Relaxed structures: Al3B3N4As2

Biaxial strain was applied to Al3B3N4As2 in the (0001) plane. Positive strain is tensile. Indices refer to the conventional cell of the ordered crystal (P3m1). The atoms and the rest of the lattice relaxed, so that the only stress is the imposed one.

Al3B3N4As2 (P3m1), -0.5% biaxial strain in the (0001) plane, relaxed in r2SCAN+rVV10 (VASP):
{"group": "P3m1", "cell": {"a": 2.935, "c": 17.987}, "sites": [["Al", "1a", 0, 0, 0.2398], ["Al", "1a", 0, 0, 0.7278], ["Al", "1a", 0, 0, 0.9835], ["As", "1a", 0, 0, 0.5903], ["As", "1c", "2/3", "1/3", 0.4252], ["B", "1c", "2/3", "1/3", 0.1041], ["B", "1c", "2/3", "1/3", 0.5376], ["B", "1c", "2/3", "1/3", 0.849], ["N", "1a", 0, 0, 0.1323], ["N", "1a", 0, 0, 0.8776], ["N", "1c", "2/3", "1/3", 0.019], ["N", "1c", "2/3", "1/3", 0.7639]]}

Al3B3N4As2 (P3m1), -0.5% biaxial strain in the (0001) plane, relaxed in rev-vdW-DF2 (VASP):
{"group": "P3m1", "cell": {"a": 2.944, "c": 17.96}, "sites": [["Al", "1a", 0, 0, 0.243], ["Al", "1a", 0, 0, 0.7269], ["Al", "1a", 0, 0, 0.9847], ["As", "1a", 0, 0, 0.5883], ["As", "1c", "2/3", "1/3", 0.4205], ["B", "1c", "2/3", "1/3", 0.1064], ["B", "1c", "2/3", "1/3", 0.5339], ["B", "1c", "2/3", "1/3", 0.8493], ["N", "1a", 0, 0, 0.1345], ["N", "1a", 0, 0, 0.8779], ["N", "1c", "2/3", "1/3", 0.0208], ["N", "1c", "2/3", "1/3", 0.7638]]}

Al3B3N4As2 (P3m1), -1% biaxial strain in the (0001) plane, relaxed in r2SCAN+rVV10 (VASP):
{"group": "P3m1", "cell": {"a": 2.92, "c": 18.015}, "sites": [["Al", "1a", 0, 0, 0.2399], ["Al", "1a", 0, 0, 0.7275], ["Al", "1a", 0, 0, 0.9834], ["As", "1a", 0, 0, 0.5903], ["As", "1c", "2/3", "1/3", 0.425], ["B", "1c", "2/3", "1/3", 0.1044], ["B", "1c", "2/3", "1/3", 0.537], ["B", "1c", "2/3", "1/3", 0.8491], ["N", "1a", 0, 0, 0.1325], ["N", "1a", 0, 0, 0.8776], ["N", "1c", "2/3", "1/3", 0.0192], ["N", "1c", "2/3", "1/3", 0.764]]}

Al3B3N4As2 (P3m1), -1% biaxial strain in the (0001) plane, relaxed in rev-vdW-DF2 (VASP):
{"group": "P3m1", "cell": {"a": 2.93, "c": 17.984}, "sites": [["Al", "1a", 0, 0, 0.2432], ["Al", "1a", 0, 0, 0.7267], ["Al", "1a", 0, 0, 0.9846], ["As", "1a", 0, 0, 0.5883], ["As", "1c", "2/3", "1/3", 0.42], ["B", "1c", "2/3", "1/3", 0.1067], ["B", "1c", "2/3", "1/3", 0.5331], ["B", "1c", "2/3", "1/3", 0.8495], ["N", "1a", 0, 0, 0.1348], ["N", "1a", 0, 0, 0.878], ["N", "1c", "2/3", "1/3", 0.0212], ["N", "1c", "2/3", "1/3", 0.764]]}

Al3B3N4As2 (P3m1), -1.5% biaxial strain in the (0001) plane, relaxed in r2SCAN+rVV10 (VASP):
{"group": "P3m1", "cell": {"a": 2.905, "c": 18.042}, "sites": [["Al", "1a", 0, 0, 0.24], ["Al", "1a", 0, 0, 0.7273], ["Al", "1a", 0, 0, 0.9833], ["As", "1a", 0, 0, 0.5904], ["As", "1c", "2/3", "1/3", 0.4247], ["B", "1c", "2/3", "1/3", 0.1046], ["B", "1c", "2/3", "1/3", 0.5364], ["B", "1c", "2/3", "1/3", 0.8492], ["N", "1a", 0, 0, 0.1327], ["N", "1a", 0, 0, 0.8777], ["N", "1c", "2/3", "1/3", 0.0195], ["N", "1c", "2/3", "1/3", 0.7642]]}

Al3B3N4As2 (P3m1), -1.5% biaxial strain in the (0001) plane, relaxed in rev-vdW-DF2 (VASP):
{"group": "P3m1", "cell": {"a": 2.915, "c": 18.007}, "sites": [["Al", "1a", 0, 0, 0.2434], ["Al", "1a", 0, 0, 0.7265], ["Al", "1a", 0, 0, 0.9846], ["As", "1a", 0, 0, 0.5883], ["As", "1c", "2/3", "1/3", 0.4195], ["B", "1c", "2/3", "1/3", 0.1071], ["B", "1c", "2/3", "1/3", 0.5323], ["B", "1c", "2/3", "1/3", 0.8496], ["N", "1a", 0, 0, 0.1351], ["N", "1a", 0, 0, 0.8781], ["N", "1c", "2/3", "1/3", 0.0215], ["N", "1c", "2/3", "1/3", 0.7641]]}

Al3B3N4As2 (P3m1), -1.5% biaxial strain in the (0001) plane, other dimensions held, relaxed in r2SCAN+rVV10 (VASP):
{"group": "P3m1", "cell": {"a": 2.905, "c": 17.957}, "sites": [["Al", "1a", 0, 0, 0.2415], ["Al", "1a", 0, 0, 0.7268], ["Al", "1a", 0, 0, 0.9838], ["As", "1a", 0, 0, 0.5894], ["As", "1c", "2/3", "1/3", 0.423], ["B", "1c", "2/3", "1/3", 0.1056], ["B", "1c", "2/3", "1/3", 0.5352], ["B", "1c", "2/3", "1/3", 0.8492], ["N", "1a", 0, 0, 0.1338], ["N", "1a", 0, 0, 0.8778], ["N", "1c", "2/3", "1/3", 0.0201], ["N", "1c", "2/3", "1/3", 0.7638]]}

Al3B3N4As2 (P3m1), -1.5% biaxial strain in the (0001) plane, other dimensions held, relaxed in rev-vdW-DF2 (VASP):
{"group": "P3m1", "cell": {"a": 2.915, "c": 17.935}, "sites": [["Al", "1a", 0, 0, 0.2445], ["Al", "1a", 0, 0, 0.7261], ["Al", "1a", 0, 0, 0.985], ["As", "1a", 0, 0, 0.5876], ["As", "1c", "2/3", "1/3", 0.4182], ["B", "1c", "2/3", "1/3", 0.1078], ["B", "1c", "2/3", "1/3", 0.5314], ["B", "1c", "2/3", "1/3", 0.8496], ["N", "1a", 0, 0, 0.1358], ["N", "1a", 0, 0, 0.8781], ["N", "1c", "2/3", "1/3", 0.022], ["N", "1c", "2/3", "1/3", 0.7638]]}
